Relaxed structures: WTe2

In a sheet of WTe2, a fraction x of the Te atoms was replaced by S. Every composition used one cell of 12 atoms with 8 of these sites, and the atoms and the in-plane lattice relaxed.

A sheet of WTe2, relaxed in PBE (VASP):
12
Lattice="0 -6.9974 0 6.3215 3.4987 0 0 0 17.1939" pbc="T T F"
Te 0.883 -3.499 6.503
Te 0.883 0 6.503
Te 4.091 -1.749 7.12
Te 4.091 1.749 7.12
W 0.261 -5.248 8.494
W 0.261 -1.749 8.494
W 2.512 -3.499 8.701
W 2.512 0 8.701
Te 5.004 -3.499 10.076
Te 5.004 0 10.076
Te 1.891 -5.248 10.692
Te 1.891 -1.749 10.692

A sheet of W2Te3S, relaxed in PBE (VASP):
12
Lattice="0 -6.8033 0 6.1684 3.4016 0 0 0 17.0796" pbc="T T F"
Te 0.86 -3.395 6.408
Te 0.86 -0.007 6.408
Te 3.993 -1.701 6.997
S 3.959 1.701 7.455
W 0.267 -5.102 8.43
W 0.184 -1.701 8.432
W 2.488 -3.413 8.623
W 2.488 0.012 8.623
Te 4.889 -3.362 10.126
Te 4.889 -0.04 10.126
S 1.832 -1.701 10.181
Te 1.865 -5.102 10.671

A sheet of W4Te3S5, relaxed in PBE (VASP):
12
Lattice="0 -6.5337 0 6.0954 3.2668 0 0 0 16.8998" pbc="T T F"
S 0.842 -3.267 6.745
Te 3.958 -1.657 6.826
S 0.859 0 6.788
Te 3.958 1.657 6.826
W 0.217 -4.886 8.402
W 0.217 -1.647 8.402
W 2.406 -3.267 8.604
W 2.459 0 8.585
S 4.84 0 9.652
Te 4.819 -3.267 10.096
S 1.83 -4.911 10.237
S 1.83 -1.623 10.237

A sheet of W4TeS7, relaxed in PBE (VASP):
12
Lattice="0 -6.4379 0 5.8333 3.2189 0 0 0 16.78" pbc="T T F"
S 0.791 -3.206 6.7
Te 3.749 -1.609 6.678
S 0.791 -0.013 6.7
S 3.752 1.609 7.102
W 0.164 -4.828 8.344
W 0.123 -1.609 8.368
W 2.392 -3.237 8.518
W 2.392 0.018 8.518
S 4.653 -3.202 9.692
S 4.653 -0.017 9.692
S 1.775 -4.828 10.199
S 1.786 -1.609 10.167
